Relaxed structures: Sc2InAl2N5

In Sc2InAl2N5, every Al atom was replaced by B, Ga or Y. Each began in the structure of Sc2InAl2N5, and the atoms and the lattice relaxed within its symmetry.

Sc2InB2N5 (Immm), unstable to distortion according to a learned potential, relaxed in PBEsol (VASP):
{"group": "Immm", "cell": {"a": 2.868, "b": 4.513, "c": 15.176}, "sites": [["B", "4i", 0, 0, 0.1206], ["In", "2c", 0, 0, 0.5], ["N", "2b", 0, 0.5, 0.5], ["N", "4j", 0, 0.5, 0.1079], ["N", "4j", 0, 0.5, 0.3222], ["Sc", "4i", 0, 0, 0.3036]]}

Sc2InGa2N5 (Immm), unstable to distortion according to a learned potential, relaxed in PBEsol (VASP):
{"group": "Immm", "cell": {"a": 3.139, "b": 4.473, "c": 15.497}, "sites": [["Ga", "4i", 0, 0, 0.1031], ["In", "2c", 0, 0, 0.5], ["N", "2b", 0, 0.5, 0.5], ["N", "4j", 0, 0.5, 0.1042], ["N", "4j", 0, 0.5, 0.3035], ["Sc", "4i", 0, 0, 0.3013]]}

Sc2InGa2N5 (Immm), held on the lattice of Sc2InAl2N5, relaxed in r2SCAN (VASP):
{"group": "Immm", "cell": {"a": 3.094, "b": 4.439, "c": 15.4}, "sites": [["Ga", "4i", 0, 0, 0.1024], ["In", "2c", 0, 0, 0.5], ["N", "2b", 0, 0.5, 0.5], ["N", "4j", 0, 0.5, 0.1037], ["N", "4j", 0, 0.5, 0.3045], ["Sc", "4i", 0, 0, 0.3011]]}

Sc2InGa2N5 (Immm), held on the lattice of Sc2InAl2N5, relaxed in PBEsol (VASP):
{"group": "Immm", "cell": {"a": 3.089, "b": 4.421, "c": 15.344}, "sites": [["Ga", "4i", 0, 0, 0.1028], ["In", "2c", 0, 0, 0.5], ["N", "2b", 0, 0.5, 0.5], ["N", "4j", 0, 0.5, 0.1042], ["N", "4j", 0, 0.5, 0.3037], ["Sc", "4i", 0, 0, 0.3009]]}
